Relaxed structures: CaWO4

The amount of Mg in CaWO4 was varied, by putting it in place of one Ca atom in cells of 60 and 24 atoms. In each cell the atoms and the lattice relaxed.

Mg substituting for Ca in CaWO4 (I41/a), 10% Mg, relaxed in HSE06:
{"group": "I-4", "cell": {"a": 11.729, "c": 11.295}, "sites": [["Ca", "2a", 0, 0, 0], ["Ca", "8g", 0.0977, 0.2016, 0.2514], ["Ca", "8g", 0.1022, 0.6998, 0.5011], ["Mg", "2d", 0, 0.5, 0.75], ["O", "8g", 0.0081, 0.3729, 0.3356], ["O", "8g", 0.0161, 0.8739, 0.4139], ["O", "8g", 0.0237, 0.3136, 0.0814], ["O", "8g", 0.0296, 0.8129, 0.6623], ["O", "8g", 0.0691, 0.3931, 0.5988], ["O", "8g", 0.0746, 0.888, 0.1661], ["O", "8g", 0.0853, 0.3256, 0.8373], ["O", "8g", 0.0874, 0.8278, 0.9111], ["O", "8g", 0.2055, 0.276, 0.4229], ["O", "8g", 0.2161, 0.7744, 0.3343], ["W", "2b", 0, 0, 0.5], ["W", "2c", 0, 0.5, 0.25], ["W", "8g", 0.0972, 0.2006, 0.7485], ["W", "8g", 0.0987, 0.6965, 0.9895]]}

Mg substituting for Ca in CaWO4 (I41/a), 10% Mg, relaxed in PBEsol:
{"group": "I-4", "cell": {"a": 11.641, "c": 11.159}, "sites": [["Ca", "2a", 0, 0, 0], ["Ca", "8g", 0.0971, 0.202, 0.2515], ["Ca", "8g", 0.103, 0.6995, 0.501], ["Mg", "2d", 0, 0.5, 0.75], ["O", "8g", 0.0086, 0.3711, 0.3372], ["O", "8g", 0.0195, 0.8726, 0.412], ["O", "8g", 0.024, 0.3152, 0.0832], ["O", "8g", 0.0325, 0.8151, 0.6601], ["O", "8g", 0.0666, 0.3903, 0.6007], ["O", "8g", 0.0735, 0.8865, 0.1654], ["O", "8g", 0.0817, 0.3263, 0.8396], ["O", "8g", 0.0861, 0.8305, 0.9099], ["O", "8g", 0.207, 0.2746, 0.421], ["O", "8g", 0.2194, 0.7733, 0.3364], ["W", "2b", 0, 0, 0.5], ["W", "2c", 0, 0.5, 0.25], ["W", "8g", 0.0962, 0.2007, 0.7475], ["W", "8g", 0.0993, 0.6965, 0.9883]]}

Mg substituting for Ca in CaWO4 (I41/a), 10% Mg, relaxed in r2SCAN:
{"group": "I-4", "cell": {"a": 11.672, "c": 11.261}, "sites": [["Ca", "2a", 0, 0, 0], ["Ca", "8g", 0.098, 0.2006, 0.2509], ["Ca", "8g", 0.1012, 0.6995, 0.5011], ["Mg", "2d", 0, 0.5, 0.75], ["O", "8g", 0.0111, 0.3721, 0.3365], ["O", "8g", 0.0157, 0.8725, 0.4134], ["O", "8g", 0.0257, 0.3139, 0.0834], ["O", "8g", 0.0293, 0.8141, 0.6618], ["O", "8g", 0.0688, 0.3908, 0.5945], ["O", "8g", 0.0754, 0.8866, 0.1642], ["O", "8g", 0.0839, 0.3314, 0.8342], ["O", "8g", 0.0855, 0.8277, 0.9108], ["O", "8g", 0.2097, 0.2736, 0.4189], ["O", "8g", 0.2168, 0.7734, 0.3361], ["W", "2b", 0, 0, 0.5], ["W", "2c", 0, 0.5, 0.25], ["W", "8g", 0.0978, 0.2024, 0.749], ["W", "8g", 0.0996, 0.6973, 0.9932]]}

Mg substituting for Ca in CaWO4 (I41/a), 25% Mg, relaxed in HSE06:
24
Lattice="-2.5953 2.5927 5.598 2.5953 -2.5927 5.598 5.2095 5.2043 0" pbc="T T T"
O 1.279 1.838 1.012
O 3.822 3.411 0.96
W 2.6 0.005 2.8
O 1.759 1.284 3.72
O 3.408 3.964 3.784
O 4.367 1.232 4.618
O -0.727 1.298 4.628
O 0.736 3.897 4.628
O 6.042 3.982 4.618
W 0.041 0.028 5.61
W 5.159 -0.019 5.61
Ca -2.581 2.599 5.595
Ca 2.591 2.596 5.595
O 1.326 0.764 6.61
O 3.992 4.395 6.558
O -1.217 1.775 7.402
O 1.227 3.42 7.402
O 3.909 1.775 7.481
O 6.501 3.438 7.481
Mg 2.6 0.005 8.357
W 5.205 2.607 8.389
Ca 2.609 5.2 8.393
O 0.845 1.318 9.318
O 4.407 3.842 9.382

Mg substituting for Ca in CaWO4 (I41/a), 25% Mg, relaxed in PBEsol:
24
Lattice="-2.5791 2.5721 5.529 2.5791 -2.5721 5.529 5.1825 5.1684 0" pbc="T T T"
W 2.552 2.554 0.012
O 1.268 1.799 1.013
O 3.802 3.423 0.971
W 2.585 0.006 2.771
O 1.721 1.288 3.69
O 3.416 3.936 3.756
O 4.313 1.224 4.534
O 6.04 3.957 4.534
O -0.748 1.301 4.551
O 0.76 3.856 4.551
W 0.039 0.03 5.541
Ca -2.568 2.58 5.527
Ca 2.58 2.576 5.527
O 1.323 0.786 6.542
O 3.972 4.33 6.5
O -1.208 1.733 7.29
O 1.22 3.423 7.29
O 3.877 1.734 7.369
O 6.476 3.446 7.369
Mg 2.585 0.006 8.292
W 5.176 2.59 8.274
Ca 2.597 5.162 8.289
O 0.87 1.297 9.219
O 4.358 3.816 9.285

Mg substituting for Ca in CaWO4 (I41/a), 25% Mg, relaxed in r2SCAN:
24
Lattice="-2.5873 2.5852 5.5742 2.5873 -2.5852 5.5742 5.1849 5.1807 0" pbc="T T T"
O 1.27 1.816 1.006
O 3.804 3.417 0.966
W 2.59 0.003 2.796
O 1.729 1.291 3.705
O 3.411 3.947 3.78
O 4.326 1.222 4.582
O -0.744 1.305 4.599
O 0.75 3.871 4.599
O 6.039 3.963 4.582
W 0.039 0.029 5.579
W 5.141 -0.024 5.579
Ca -2.575 2.594 5.573
Ca 2.581 2.582 5.573
O 3.974 4.354 6.54
O 1.322 0.774 6.58
O 3.883 1.746 7.447
O -1.214 1.755 7.363
O 1.219 3.42 7.363
O 6.481 3.44 7.447
Mg 2.59 0.003 8.356
W 5.182 2.593 8.353
Ca 2.595 5.178 8.355
O 0.863 1.3 9.279
O 4.367 3.824 9.354
